Relaxed structures: YNiCu

Biaxial strain was applied to YNiCu in the (100) plane. Positive strain is tensile. Indices refer to the conventional cell of the ordered crystal (Pmma). The atoms and the rest of the lattice relaxed, so that the only stress is the imposed one.

YNiCu (Pmma), relaxed in LDA (our DFT code):
{"group": "Pmma", "cell": {"a": 3.951, "b": 3.588, "c": 7.019}, "sites": [["Cu", "2f", 0.25, 0.5, 0.5882], ["Ni", "2f", 0.25, 0.5, 0.9187], ["Y", "2e", 0.25, 0, 0.2344]]}

YNiCu (Pmma), relaxed in r2SCAN+rVV10 (our DFT code):
{"group": "Pmma", "cell": {"a": 4.01, "b": 3.678, "c": 7.102}, "sites": [["Cu", "2f", 0.25, 0.5, 0.5888], ["Ni", "2f", 0.25, 0.5, 0.9199], ["Y", "2e", 0.25, 0, 0.2349]]}

YNiCu (Pmma), relaxed in HSE06 (our DFT code):
{"group": "Pmma", "cell": {"a": 4.053, "b": 3.609, "c": 7.34}, "sites": [["Cu", "2f", 0.25, 0.5, 0.589], ["Ni", "2f", 0.25, 0.5, 0.9168], ["Y", "2e", 0.25, 0, 0.2267]]}

YNiCu (Pmma), -1% biaxial strain in the (100) plane, relaxed in r2SCAN (our DFT code):
{"group": "Pmma", "cell": {"a": 4.072, "b": 3.665, "c": 7.048}, "sites": [["Cu", "2f", 0.25, 0.5, 0.5876], ["Ni", "2f", 0.25, 0.5, 0.9215], ["Y", "2e", 0.25, 0, 0.2346]]}

YNiCu (Pmma), -1% biaxial strain in the (100) plane, relaxed in PBEsol (GPAW):
{"group": "Pmma", "cell": {"a": 4.062, "b": 3.577, "c": 7.053}, "sites": [["Cu", "2f", 0.25, 0.5, 0.5872], ["Ni", "2f", 0.25, 0.5, 0.9206], ["Y", "2e", 0.25, 0, 0.2335]]}

YNiCu (Pmma), -1% biaxial strain in the (100) plane, relaxed in LDA (our DFT code):
{"group": "Pmma", "cell": {"a": 4.002, "b": 3.552, "c": 6.949}, "sites": [["Cu", "2f", 0.25, 0.5, 0.5868], ["Ni", "2f", 0.25, 0.5, 0.9201], ["Y", "2e", 0.25, 0, 0.2346]]}

YNiCu (Pmma), -1% biaxial strain in the (100) plane, relaxed in r2SCAN+rVV10 (our DFT code):
{"group": "Pmma", "cell": {"a": 4.058, "b": 3.641, "c": 7.031}, "sites": [["Cu", "2f", 0.25, 0.5, 0.5874], ["Ni", "2f", 0.25, 0.5, 0.9212], ["Y", "2e", 0.25, 0, 0.2351]]}

YNiCu (Pmma), -1% biaxial strain in the (100) plane, relaxed in HSE06 (our DFT code):
{"group": "Pmma", "cell": {"a": 4.098, "b": 3.573, "c": 7.267}, "sites": [["Cu", "2f", 0.25, 0.5, 0.5874], ["Ni", "2f", 0.25, 0.5, 0.9174], ["Y", "2e", 0.25, 0, 0.2268]]}

YNiCu (Pmma), +1% biaxial strain in the (100) plane, relaxed in r2SCAN (our DFT code):
{"group": "Pmma", "cell": {"a": 3.975, "b": 3.739, "c": 7.191}, "sites": [["Cu", "2f", 0.25, 0.5, 0.5904], ["Ni", "2f", 0.25, 0.5, 0.9188], ["Y", "2e", 0.25, 0, 0.234]]}

YNiCu (Pmma), +1% biaxial strain in the (100) plane, relaxed in PBEsol (GPAW):
{"group": "Pmma", "cell": {"a": 3.962, "b": 3.649, "c": 7.195}, "sites": [["Cu", "2f", 0.25, 0.5, 0.5903], ["Ni", "2f", 0.25, 0.5, 0.918], ["Y", "2e", 0.25, 0, 0.2329]]}

YNiCu (Pmma), +1% biaxial strain in the (100) plane, relaxed in LDA (our DFT code):
{"group": "Pmma", "cell": {"a": 3.901, "b": 3.624, "c": 7.089}, "sites": [["Cu", "2f", 0.25, 0.5, 0.5898], ["Ni", "2f", 0.25, 0.5, 0.9174], ["Y", "2e", 0.25, 0, 0.2341]]}

YNiCu (Pmma), +1% biaxial strain in the (100) plane, relaxed in r2SCAN+rVV10 (our DFT code):
{"group": "Pmma", "cell": {"a": 3.961, "b": 3.715, "c": 7.173}, "sites": [["Cu", "2f", 0.25, 0.5, 0.5903], ["Ni", "2f", 0.25, 0.5, 0.9186], ["Y", "2e", 0.25, 0, 0.2345]]}

YNiCu (Pmma), +1% biaxial strain in the (100) plane, relaxed in HSE06 (our DFT code):
{"group": "Pmma", "cell": {"a": 4.009, "b": 3.645, "c": 7.414}, "sites": [["Cu", "2f", 0.25, 0.5, 0.5904], ["Ni", "2f", 0.25, 0.5, 0.9161], ["Y", "2e", 0.25, 0, 0.2266]]}

YNiCu (Pmma), +2% biaxial strain in the (100) plane, relaxed in r2SCAN (our DFT code):
{"group": "Pmma", "cell": {"a": 3.926, "b": 3.776, "c": 7.262}, "sites": [["Cu", "2f", 0.25, 0.5, 0.5919], ["Ni", "2f", 0.25, 0.5, 0.9176], ["Y", "2e", 0.25, 0, 0.2334]]}

YNiCu (Pmma), +2% biaxial strain in the (100) plane, relaxed in PBEsol (GPAW):
{"group": "Pmma", "cell": {"a": 3.914, "b": 3.685, "c": 7.266}, "sites": [["Cu", "2f", 0.25, 0.5, 0.5918], ["Ni", "2f", 0.25, 0.5, 0.9168], ["Y", "2e", 0.25, 0, 0.2324]]}

YNiCu (Pmma), +2% biaxial strain in the (100) plane, relaxed in LDA (our DFT code):
{"group": "Pmma", "cell": {"a": 3.853, "b": 3.66, "c": 7.16}, "sites": [["Cu", "2f", 0.25, 0.5, 0.5913], ["Ni", "2f", 0.25, 0.5, 0.9162], ["Y", "2e", 0.25, 0, 0.2336]]}

YNiCu (Pmma), +2% biaxial strain in the (100) plane, relaxed in r2SCAN+rVV10 (our DFT code):
{"group": "Pmma", "cell": {"a": 3.913, "b": 3.751, "c": 7.244}, "sites": [["Cu", "2f", 0.25, 0.5, 0.5917], ["Ni", "2f", 0.25, 0.5, 0.9174], ["Y", "2e", 0.25, 0, 0.234]]}

YNiCu (Pmma), +2% biaxial strain in the (100) plane, relaxed in HSE06 (our DFT code):
{"group": "Pmma", "cell": {"a": 3.969, "b": 3.681, "c": 7.487}, "sites": [["Cu", "2f", 0.25, 0.5, 0.5918], ["Ni", "2f", 0.25, 0.5, 0.9154], ["Y", "2e", 0.25, 0, 0.2262]]}

YNiCu (Pmma), +2% biaxial strain in the (100) plane, other dimensions held, relaxed in r2SCAN (our DFT code):
{"group": "Pmma", "cell": {"a": 4.023, "b": 3.776, "c": 7.262}, "sites": [["Cu", "2f", 0.25, 0.5, 0.5908], ["Ni", "2f", 0.25, 0.5, 0.9194], ["Y", "2e", 0.25, 0, 0.2326]]}

YNiCu (Pmma), +2% biaxial strain in the (100) plane, other dimensions held, relaxed in PBEsol (GPAW):
{"group": "Pmma", "cell": {"a": 4.012, "b": 3.685, "c": 7.266}, "sites": [["Cu", "2f", 0.25, 0.5, 0.5906], ["Ni", "2f", 0.25, 0.5, 0.9186], ["Y", "2e", 0.25, 0, 0.2314]]}

YNiCu (Pmma), +2% biaxial strain in the (100) plane, other dimensions held, relaxed in LDA (our DFT code):
{"group": "Pmma", "cell": {"a": 3.952, "b": 3.66, "c": 7.16}, "sites": [["Cu", "2f", 0.25, 0.5, 0.5901], ["Ni", "2f", 0.25, 0.5, 0.918], ["Y", "2e", 0.25, 0, 0.2326]]}

YNiCu (Pmma), +2% biaxial strain in the (100) plane, other dimensions held, relaxed in r2SCAN+rVV10 (our DFT code):
{"group": "Pmma", "cell": {"a": 4.01, "b": 3.751, "c": 7.244}, "sites": [["Cu", "2f", 0.25, 0.5, 0.5906], ["Ni", "2f", 0.25, 0.5, 0.9192], ["Y", "2e", 0.25, 0, 0.2332]]}

YNiCu (Pmma), +2% biaxial strain in the (100) plane, other dimensions held, relaxed in HSE06 (our DFT code):
{"group": "Pmma", "cell": {"a": 4.052, "b": 3.681, "c": 7.487}, "sites": [["Cu", "2f", 0.25, 0.5, 0.5909], ["Ni", "2f", 0.25, 0.5, 0.9164], ["Y", "2e", 0.25, 0, 0.2244]]}
